Crystal record: Tl2YBiS4 (P-1)

This crystal was modelled from K2YBiS4 (P2/m) by replacing K by Tl, then rearranging the Tl and Bi atoms into a pattern of space group P-1.

VASP relaxed the cell in PBEsol, with PBE PAW potentials (S, Y_sv, Tl_d, Bi_d), a 450 eV cutoff, Gaussian smearing of 0.1 eV. That geometry also served for the hybrid HSE06 (VASP).

Computing times, on virtual CPUs of a shared Intel Xeon server
Method | k-points | One run
PBEsol (VASP) | 4×4×4 | 2.7 min on 8 CPUs
r2SCAN (VASP) | 4×4×4 | 4.5 min on 8 CPUs
TASK (VASP) | 4×4×4 | 4.1 min on 8 CPUs
HSE06 (VASP) | 4×4×4 | 49 min on 16 CPUs
One run is the wall time to compute the 16-atom cell from scratch, at fixed geometry with those k-points, plus any analysis of its bands, orbitals and charges, which differs between methods. HSE06 (VASP) takes its exact exchange from every second k-point along each axis.

A machine-learned potential finds that this structure, once disturbed, distorts and gains at least 22 meV per atom. The formation energy's elemental references include the S8 molecule. HSE06 tends to make a metal's bands too wide and its moments too large, so a GGA is often nearer to measurement. The density of states is a broadened average over interpolated bands, and can be 20% or more from the value at the Fermi level itself.

data_Tl2YBiS4
_symmetry_space_group_name_H-M 'P-1'
_symmetry_Int_Tables_number 2
_cell_length_a 8.064
_cell_length_b 8.077
_cell_length_c 8.332
_cell_angle_alpha 117.24
_cell_angle_beta 90.25
_cell_angle_gamma 119.5
loop_
_atom_site_label
_atom_site_fract_x
_atom_site_fract_y
_atom_site_fract_z
S1 0.2282 0.4618 0.7248
S2 0.7778 0.0477 0.2985
S3 0.2472 0.0101 0.2812
S4 0.2634 0.5248 0.2649
Tl1 0 0 0
Tl2 0 0.5 0
Tl3 0.5 0 0
Bi1 0.5 0.5 0
Y1 0 0 0.5
Y2 0 0.5 0.5
Tl4 0.5 0.5 0.5
Bi2 0.5 0 0.5

At 0 K, the machine-learned potential PET-OMAD-S finds it unstable, with imaginary vibration at the zone centre (down to 66i cm⁻¹). In PBEsol another ordering, of space group P2/m, lies 159 meV/atom lower.

Formation energy (eV/atom): PBEsol gives −0.809
Volume per atom (Å³): PBEsol gives 25.06
Density of states within 0.4 eV of E_F (states/eV per atom): PBEsol gives 0.30, HSE06 gives 0.21

It has no band gap in PBEsol, and the states at the Fermi level are mainly S p and Bi p. It has none in HSE06 either.